Relaxed structures: TiHfCN

One point defect at a time was put into TiHfCN: Hf-on-Ti antisite (next to 4 C and 2 N); Ti-on-Hf antisite (next to 2 C and 4 N). The perfect cell has 32 atoms. Its lattice was held, and the atoms relaxed.

A neutral Hf-on-Ti antisite (next to 4 C and 2 N) in TiHfCN (Pmm2), 32-atom cell, relaxed in r2SCAN:
{"group": "Fmm2", "cell": {"a": 8.863, "b": 12.616, "c": 12.652}, "sites": [["C", "8b", 0.25, 0.25, 0.499], ["C", "8c", 0, 0.125, 0.6269], ["C", "8c", 0, 0.1271, 0.1289], ["C", "8d", 0.2455, 0, 0.4983], ["Hf", "4a", 0, 0, 0.9991], ["Hf", "16e", 0.2462, 0.1256, 0.3759], ["Hf", "16e", 0.2495, 0.1254, 0.6254], ["N", "8b", 0.25, 0.25, 0.2515], ["N", "8c", 0, 0.1252, 0.3729], ["N", "8c", 0, 0.1257, 0.871], ["N", "8d", 0.2495, 0, 0.2513], ["Ti", "4a", 0, 0, 0.2446], ["Ti", "4a", 0, 0, 0.5052], ["Ti", "4a", 0, 0, 0.7434], ["Ti", "8c", 0, 0.2478, 0.7458], ["Ti", "8c", 0, 0.2487, 0.5056]]}

A neutral Hf-on-Ti antisite (next to 4 C and 2 N) in TiHfCN (Pmm2), 32-atom cell, relaxed in PBEsol:
{"group": "Fmm2", "cell": {"a": 8.808, "b": 12.536, "c": 12.565}, "sites": [["C", "8b", 0.25, 0.25, 0.4991], ["C", "8c", 0, 0.125, 0.6267], ["C", "8c", 0, 0.1273, 0.1289], ["C", "8d", 0.245, 0, 0.4986], ["Hf", "4a", 0, 0, 0.9991], ["Hf", "16e", 0.2467, 0.1256, 0.3755], ["Hf", "16e", 0.2495, 0.1254, 0.6256], ["N", "8b", 0.25, 0.25, 0.2512], ["N", "8c", 0, 0.1251, 0.3732], ["N", "8c", 0, 0.1262, 0.871], ["N", "8d", 0.2497, 0, 0.2511], ["Ti", "4a", 0, 0, 0.2458], ["Ti", "4a", 0, 0, 0.504], ["Ti", "4a", 0, 0, 0.7442], ["Ti", "8c", 0, 0.2481, 0.7467], ["Ti", "8c", 0, 0.2487, 0.5046]]}

A neutral Ti-on-Hf antisite (next to 2 C and 4 N) in TiHfCN (Pmm2), 32-atom cell, relaxed in r2SCAN:
{"group": "Fmm2", "cell": {"a": 8.863, "b": 12.616, "c": 12.652}, "sites": [["C", "8b", 0.25, 0.25, 0.2521], ["C", "8c", 0, 0.1222, 0.1217], ["C", "8c", 0, 0.1253, 0.6236], ["C", "8d", 0.2498, 0, 0.7521], ["Hf", "4a", 0, 0, 0.2496], ["Hf", "4a", 0, 0, 0.5011], ["Hf", "4a", 0, 0, 0.7516], ["Hf", "8c", 0, 0.2484, 0.0004], ["Hf", "8c", 0, 0.2488, 0.2488], ["N", "8b", 0.25, 0.25, 0.4971], ["N", "8c", 0, 0.1236, 0.8775], ["N", "8c", 0, 0.1249, 0.3766], ["N", "8d", 0.2463, 0, 0.9986], ["Ti", "4a", 0, 0, 0.0062], ["Ti", "16e", 0.2468, 0.1243, 0.8709], ["Ti", "16e", 0.25, 0.1235, 0.1277]]}

A neutral Ti-on-Hf antisite (next to 2 C and 4 N) in TiHfCN (Pmm2), 32-atom cell, relaxed in PBEsol:
{"group": "Fmm2", "cell": {"a": 8.808, "b": 12.536, "c": 12.565}, "sites": [["C", "8b", 0.25, 0.25, 0.2518], ["C", "8c", 0, 0.1221, 0.1217], ["C", "8c", 0, 0.1252, 0.6238], ["C", "8d", 0.2498, 0, 0.7518], ["Hf", "4a", 0, 0, 0.2498], ["Hf", "4a", 0, 0, 0.5008], ["Hf", "4a", 0, 0, 0.7517], ["Hf", "8c", 0, 0.2485, 0.0001], ["Hf", "8c", 0, 0.2489, 0.2491], ["N", "8b", 0.25, 0.25, 0.4976], ["N", "8c", 0, 0.1232, 0.8777], ["N", "8c", 0, 0.1249, 0.3764], ["N", "8d", 0.2459, 0, 0.9987], ["Ti", "4a", 0, 0, 0.005], ["Ti", "16e", 0.2471, 0.1243, 0.8718], ["Ti", "16e", 0.2499, 0.1237, 0.127]]}
